Relaxed structures: NaIrS2

One point defect at a time was put into NaIrS2: Na vacancy; Ir vacancy; Li interstitial. The perfect cell has 36 atoms. Its lattice was held, and the atoms relaxed.

NaIrS2 (P-3m1), relaxed in optPBE-vdW (VASP):
{"group": "P-3m1", "cell": {"a": 3.683, "c": 6.278}, "sites": [["Ir", "1b", 0, 0, 0.5], ["Na", "1a", 0, 0, 0], ["S", "2d", "1/3", "2/3", 0.3122]]}

NaIrS2 (P-3m1), relaxed in r2SCAN+D3(BJ)+SOC (our DFT code):
{"group": "P-3m1", "cell": {"a": 3.623, "c": 6.196}, "sites": [["Ir", "1b", 0, 0, 0.5], ["Na", "1a", 0, 0, 0], ["S", "2d", "1/3", "2/3", 0.3107]]}

A neutral Na vacancy in NaIrS2 (P-3m1), 36-atom cell, relaxed in r2SCAN (our DFT code):
{"group": "R-3m", "cell": {"a": 10.914, "c": 18.789}, "sites": [["Ir", "3b", 0, 0, 0.5], ["Ir", "6c", 0, 0, 0.1664], ["Ir", "18g", 0, 0.3341, 0.5], ["Na", "6c", 0, 0, 0.3333], ["Na", "18f", 0, 0.3254, 0], ["S", "18h", 0.1106, 0.2213, 0.8946], ["S", "18h", 0.1109, 0.5555, 0.8957], ["S", "18h", 0.1111, 0.2221, 0.5623]]}

A neutral Na vacancy in NaIrS2 (P-3m1), 36-atom cell, relaxed in PBEsol (our DFT code):
{"group": "R-3m", "cell": {"a": 10.894, "c": 18.688}, "sites": [["Ir", "3b", 0, 0, 0.5], ["Ir", "6c", 0, 0, 0.1664], ["Ir", "18g", 0, 0.3341, 0.5], ["Na", "6c", 0, 0, 0.3333], ["Na", "18f", 0, 0.3254, 0], ["S", "18h", 0.1107, 0.2214, 0.8935], ["S", "18h", 0.111, 0.2221, 0.5609], ["S", "18h", 0.1111, 0.5555, 0.8942]]}

A neutral Na vacancy in NaIrS2 (P-3m1), 36-atom cell, relaxed in optPBE-vdW (VASP):
{"group": "R-3m", "cell": {"a": 11.048, "c": 18.835}, "sites": [["Ir", "3b", 0, 0, 0.5], ["Ir", "6c", 0, 0, 0.1663], ["Ir", "18g", 0, 0.3342, 0.5], ["Na", "6c", 0, 0, 0.3333], ["Na", "18f", 0, 0.3255, 0], ["S", "18h", 0.1105, 0.221, 0.8953], ["S", "18h", 0.111, 0.5555, 0.8962], ["S", "18h", 0.1111, 0.2222, 0.5628]]}

A neutral Na vacancy in NaIrS2 (P-3m1), 36-atom cell, relaxed in r2SCAN+D3(BJ)+SOC (our DFT code):
{"group": "R-3m", "cell": {"a": 10.869, "c": 18.589}, "sites": [["Ir", "3b", 0, 0, 0.5], ["Ir", "6c", 0, 0, 0.1663], ["Ir", "18g", 0, 0.3342, 0.5], ["Na", "6c", 0, 0, 0.3333], ["Na", "18f", 0, 0.326, 0], ["S", "18h", 0.1105, 0.2211, 0.8958], ["S", "18h", 0.111, 0.5555, 0.8966], ["S", "18h", 0.1111, 0.2222, 0.5632]]}

A neutral Ir vacancy in NaIrS2 (P-3m1), 36-atom cell, relaxed in r2SCAN (our DFT code):
{"group": "R-3m", "cell": {"a": 10.914, "c": 18.789}, "sites": [["Ir", "6c", 0, 0, 0.3306], ["Ir", "18f", 0, 0.3305, 0], ["Na", "3b", 0, 0, 0.5], ["Na", "6c", 0, 0, 0.1523], ["Na", "18g", 0, 0.3283, 0.5], ["S", "18h", 0.0899, 0.545, 0.7336], ["S", "18h", 0.1096, 0.5548, 0.3977], ["S", "18h", 0.1101, 0.2203, 0.3932]]}

A neutral Ir vacancy in NaIrS2 (P-3m1), 36-atom cell, relaxed in PBEsol (our DFT code):
{"group": "R-3m", "cell": {"a": 10.894, "c": 18.688}, "sites": [["Ir", "6c", 0, 0, 0.3306], ["Ir", "18f", 0, 0.331, 0], ["Na", "3b", 0, 0, 0.5], ["Na", "6c", 0, 0, 0.1514], ["Na", "18g", 0, 0.3281, 0.5], ["S", "18h", 0.0892, 0.5446, 0.7329], ["S", "18h", 0.1097, 0.5549, 0.3963], ["S", "18h", 0.1101, 0.2202, 0.3919]]}

A neutral Ir vacancy in NaIrS2 (P-3m1), 36-atom cell, relaxed in optPBE-vdW (VASP):
{"group": "R-3m", "cell": {"a": 11.048, "c": 18.835}, "sites": [["Ir", "6c", 0, 0, 0.3303], ["Ir", "18f", 0, 0.3305, 0], ["Na", "3b", 0, 0, 0.5], ["Na", "6c", 0, 0, 0.1516], ["Na", "18g", 0, 0.3279, 0.5], ["S", "18h", 0.0907, 0.5453, 0.7341], ["S", "18h", 0.1097, 0.5548, 0.3984], ["S", "18h", 0.11, 0.22, 0.3936]]}

A neutral Ir vacancy in NaIrS2 (P-3m1), 36-atom cell, relaxed in r2SCAN+D3(BJ)+SOC (our DFT code):
{"group": "R-3m", "cell": {"a": 10.869, "c": 18.589}, "sites": [["Ir", "6c", 0, 0, 0.3305], ["Ir", "18f", 0, 0.3302, 0], ["Na", "3b", 0, 0, 0.5], ["Na", "6c", 0, 0, 0.1532], ["Na", "18g", 0, 0.3282, 0.5], ["S", "18h", 0.0918, 0.5459, 0.7343], ["S", "18h", 0.1096, 0.5548, 0.3986], ["S", "18h", 0.1102, 0.2204, 0.3941]]}

A neutral Li interstitial in NaIrS2 (P-3m1), 36-atom cell, relaxed in r2SCAN (our DFT code):
{"group": "R3m", "cell": {"a": 10.914, "c": 18.789}, "sites": [["Ir", "9b", 0.2203, 0.1102, 0.6115], ["Ir", "9b", 0.2209, 0.4419, 0.9425], ["Ir", "9b", 0.2222, 0.4444, 0.6113], ["Li", "3a", 0, 0, 0.1988], ["Na", "9b", 0.2136, 0.4271, 0.774], ["Na", "9b", 0.2182, 0.1091, 0.4426], ["Na", "9b", 0.2215, 0.4429, 0.4447], ["S", "3a", 0, 0, 0.0087], ["S", "3a", 0, 0, 0.3378], ["S", "3a", 0, 0, 0.674], ["S", "9b", 0.102, 0.551, 0.8782], ["S", "9b", 0.1099, 0.2197, 0.8823], ["S", "9b", 0.111, 0.222, 0.5488], ["S", "18c", 0.0003, 0.3324, 0.3394]]}

A neutral Li interstitial in NaIrS2 (P-3m1), 36-atom cell, relaxed in PBEsol (our DFT code):
{"group": "R3m", "cell": {"a": 10.894, "c": 18.688}, "sites": [["Ir", "9b", 0.2203, 0.1102, 0.2782], ["Ir", "9b", 0.2214, 0.4428, 0.609], ["Ir", "9b", 0.2222, 0.4444, 0.2782], ["Li", "3a", 0, 0, 0.8613], ["Na", "9b", 0.2123, 0.4246, 0.4406], ["Na", "9b", 0.2187, 0.1094, 0.1094], ["Na", "9b", 0.2215, 0.443, 0.1115], ["S", "3a", 0, 0, 0.0029], ["S", "3a", 0, 0, 0.3395], ["S", "3a", 0, 0, 0.6743], ["S", "9b", 0.1024, 0.5512, 0.547], ["S", "9b", 0.1098, 0.2196, 0.5505], ["S", "9b", 0.1111, 0.2222, 0.217], ["S", "18c", 0.0002, 0.3322, 0.0047]]}

A neutral Li interstitial in NaIrS2 (P-3m1), 36-atom cell, relaxed in optPBE-vdW (VASP):
{"group": "R3m", "cell": {"a": 11.048, "c": 18.835}, "sites": [["Ir", "9b", 0.2203, 0.1102, 0.2783], ["Ir", "9b", 0.2208, 0.4416, 0.6091], ["Ir", "9b", 0.2222, 0.4443, 0.2781], ["Li", "3a", 0, 0, 0.8661], ["Na", "9b", 0.2136, 0.4271, 0.4409], ["Na", "9b", 0.2179, 0.109, 0.1092], ["Na", "9b", 0.2214, 0.4427, 0.1114], ["S", "3a", 0, 0, 0.0047], ["S", "3a", 0, 0, 0.3412], ["S", "3a", 0, 0, 0.6761], ["S", "9b", 0.1019, 0.551, 0.5441], ["S", "9b", 0.1097, 0.2194, 0.5486], ["S", "9b", 0.111, 0.2219, 0.215], ["S", "18c", 0.0004, 0.3324, 0.0064]]}

A neutral Li interstitial in NaIrS2 (P-3m1), 36-atom cell, relaxed in r2SCAN+D3(BJ)+SOC (our DFT code):
{"group": "R3m", "cell": {"a": 10.869, "c": 18.589}, "sites": [["Ir", "9b", 0.2204, 0.1102, 0.2782], ["Ir", "9b", 0.2211, 0.4423, 0.6091], ["Ir", "9b", 0.2222, 0.4444, 0.2784], ["Li", "3a", 0, 0, 0.8615], ["Na", "9b", 0.2128, 0.4256, 0.4411], ["Na", "9b", 0.2176, 0.1088, 0.1093], ["Na", "9b", 0.2215, 0.443, 0.1115], ["S", "3a", 0, 0, 0.005], ["S", "3a", 0, 0, 0.3416], ["S", "3a", 0, 0, 0.6771], ["S", "9b", 0.1021, 0.551, 0.5438], ["S", "9b", 0.1097, 0.2194, 0.5483], ["S", "9b", 0.111, 0.5555, 0.8812], ["S", "18c", 0.0005, 0.3322, 0.0071]]}
